Relaxed structures: AlGa3P4

The amount of Si in strained AlGa3P4 was varied, by putting it in place of one Ga atom (site 1 of 2) in cells of 32 and 16 atoms. In each cell the atoms and the lattice normal to the strained plane relaxed.

AlGa3P4 (P-42m), under +2.4% of biaxial strain in the (001) plane, relaxed in PBE+D4 (VASP):
{"group": "P-42m", "cell": {"a": 5.576, "c": 5.302}, "sites": [["Al", "1d", 0.5, 0.5, 0], ["Ga", "1a", 0, 0, 0], ["Ga", "2f", 0, 0.5, 0.5], ["P", "4n", 0.2504, 0.2504, 0.2491]]}

AlGa3P4 (P-42m), under +2.4% of biaxial strain in the (001) plane, relaxed in r2SCAN (VASP):
{"group": "P-42m", "cell": {"a": 5.576, "c": 5.347}, "sites": [["Al", "1d", 0.5, 0.5, 0], ["Ga", "1a", 0, 0, 0], ["Ga", "2f", 0, 0.5, 0.5], ["P", "4n", 0.2501, 0.2501, 0.2495]]}

AlGa3P4 (P-42m), under +2.4% of biaxial strain in the (001) plane, relaxed in LDA (CP2K):
{"group": "P-42m", "cell": {"a": 5.576, "c": 5.253}, "sites": [["Al", "1d", 0.5, 0.5, 0], ["Ga", "1a", 0, 0, 0], ["Ga", "2f", 0, 0.5, 0.5], ["P", "4n", 0.2499, 0.2499, 0.2494]]}

Si substituting for Ga (site 1 of 2) in AlGa3P4 (P-42m), under +2.4% of biaxial strain in the (001) plane, 8.33% Si, relaxed in PBEsol (Quantum ESPRESSO):
{"group": "I-42m", "cell": {"a": 11.152, "c": 10.486}, "sites": [["Al", "8i", 0.2496, 0.2496, 0.9981], ["Ga", "2b", 0, 0, 0.5], ["Ga", "4c", 0, 0.5, 0], ["Ga", "16j", 0.0026, 0.2493, 0.7506], ["P", "8i", 0.1211, 0.1211, 0.121], ["P", "8i", 0.1258, 0.1258, 0.624], ["P", "16j", 0.1243, 0.3737, 0.374], ["Si", "2a", 0, 0, 0]]}

Si substituting for Ga (site 1 of 2) in AlGa3P4 (P-42m), under +2.4% of biaxial strain in the (001) plane, 8.33% Si, relaxed in PBE+D4 (VASP):
{"group": "I-42m", "cell": {"a": 11.152, "c": 10.443}, "sites": [["Al", "8i", 0.2494, 0.2494, 0.9982], ["Ga", "2b", 0, 0, 0.5], ["Ga", "4c", 0, 0.5, 0], ["Ga", "16j", 0.0025, 0.2493, 0.7507], ["P", "8i", 0.1212, 0.1212, 0.1204], ["P", "8i", 0.1261, 0.1261, 0.6237], ["P", "16j", 0.1246, 0.3734, 0.3743], ["Si", "2a", 0, 0, 0]]}

Si substituting for Ga (site 1 of 2) in AlGa3P4 (P-42m), under +2.4% of biaxial strain in the (001) plane, 8.33% Si, relaxed in LDA (CP2K):
{"group": "I-42m", "cell": {"a": 11.152, "c": 10.327}, "sites": [["Al", "8i", 0.2498, 0.2498, 0.9981], ["Ga", "2b", 0, 0, 0.5], ["Ga", "4c", 0, 0.5, 0], ["Ga", "16j", 0.0026, 0.2493, 0.7507], ["P", "8i", 0.1214, 0.1214, 0.1208], ["P", "8i", 0.1257, 0.1257, 0.6239], ["P", "16j", 0.1244, 0.3736, 0.374], ["Si", "2a", 0, 0, 0]]}

Si substituting for Ga (site 1 of 2) in AlGa3P4 (P-42m), under +2.4% of biaxial strain in the (001) plane, 16.7% Si, relaxed in PBEsol (Quantum ESPRESSO):
{"group": "I-4m2", "cell": {"a": 7.886, "c": 10.467}, "sites": [["Al", "4f", 0, 0.5, 0.0006], ["Ga", "2b", 0, 0, 0.5], ["Ga", "8h", 0.2468, 0.2532, 0.75], ["P", "8i", 0, 0.2447, 0.1238], ["P", "8i", 0, 0.2506, 0.6236], ["Si", "2a", 0, 0, 0]]}

Si substituting for Ga (site 1 of 2) in AlGa3P4 (P-42m), under +2.4% of biaxial strain in the (001) plane, 16.7% Si, relaxed in PBE+D4 (VASP):
{"group": "I-4m2", "cell": {"a": 7.886, "c": 10.417}, "sites": [["Al", "4f", 0, 0.5, 0.0007], ["Ga", "2b", 0, 0, 0.5], ["Ga", "8h", 0.2471, 0.2529, 0.75], ["P", "8i", 0, 0.2452, 0.1229], ["P", "8i", 0, 0.2511, 0.6233], ["Si", "2a", 0, 0, 0]]}

Si substituting for Ga (site 1 of 2) in AlGa3P4 (P-42m), under +2.4% of biaxial strain in the (001) plane, 16.7% Si, relaxed in r2SCAN (VASP):
{"group": "I-4m2", "cell": {"a": 7.886, "c": 10.529}, "sites": [["Al", "4f", 0, 0.5, 0], ["Ga", "2b", 0, 0, 0.5], ["Ga", "8h", 0.2473, 0.2527, 0.75], ["P", "8i", 0, 0.2454, 0.123], ["P", "8i", 0, 0.2506, 0.6239], ["Si", "2a", 0, 0, 0]]}

Si substituting for Ga (site 1 of 2) in AlGa3P4 (P-42m), under +2.4% of biaxial strain in the (001) plane, 16.7% Si, relaxed in LDA (CP2K):
{"group": "I-4m2", "cell": {"a": 7.886, "c": 10.333}, "sites": [["Al", "4f", 0, 0.5, 0.0006], ["Ga", "2b", 0, 0, 0.5], ["Ga", "8h", 0.2467, 0.2533, 0.75], ["P", "8i", 0, 0.2449, 0.1236], ["P", "8i", 0, 0.2508, 0.6233], ["Si", "2a", 0, 0, 0]]}
